MgPtAs2 (R3m)

MgPtAs2 was built from MgRuAs2 (R3m; itself made from InP by substitution) by replacing Ru by Ir, then replacing Ir by Pt.

The geometry is from PBE (GPAW, 550 eV cutoff) under symmetry constraints. Values from the machine-learned potential PET-OMat-S and LDA (VASP) follow a separate relaxation.

Computing times, on virtual CPUs of a shared server
Method | k-points | One run
PBE (GPAW) | 11×11×11 | 4.9 min on 2 CPUs
LDA (VASP) | 11×11×11 | not given
MS2 (VASP) | 11×11×11 | not given
PET-OMat-S | n/a | under 1 s on 1 CPU
One run is the wall time to compute the 4-atom cell from scratch, at fixed geometry with those k-points, plus any analysis of its bands, orbitals and charges, which differs between methods.

A machine-learned potential finds that this structure, once disturbed, distorts and gains at least 150 meV per atom. The density of states is a broadened average over interpolated bands, and can be 20% or more from the value at the Fermi level itself. The Fermi velocity is from interpolated bands, which at times puts it 10 to 20% too low.

The crystal is trigonal (R3m). Its primitive cell in fractional coordinates:
a, b, c = 4.197, 4.197, 6.891 Å; α, β, γ = 90°, 107.73°, 120°
Mg 0.0072 0.0036 0.0108
As 0.7234 0.8617 0.585
As 0.7617 0.3808 0.1425
Pt 0.0077 0.5039 0.5116

Property | Method and value
Formation energy (eV/atom) | PBE gives −0.100, PET-OMat-S gives −0.097, LDA gives −0.051
Volume per atom (Å³) | PBE gives 24.60, PET-OMat-S gives 24.48, LDA gives 23.16
Density of states at E_F (states/eV per atom) | PBE gives 0.59, LDA gives 0.54
Mean Fermi velocity (10⁵ m/s) | PBE gives 4.5, LDA gives 5.1

It has no band gap in PBE, and the states at the Fermi level are mainly As p and Pt d.

At 0 K, PET-OMat-S finds it unstable against strain.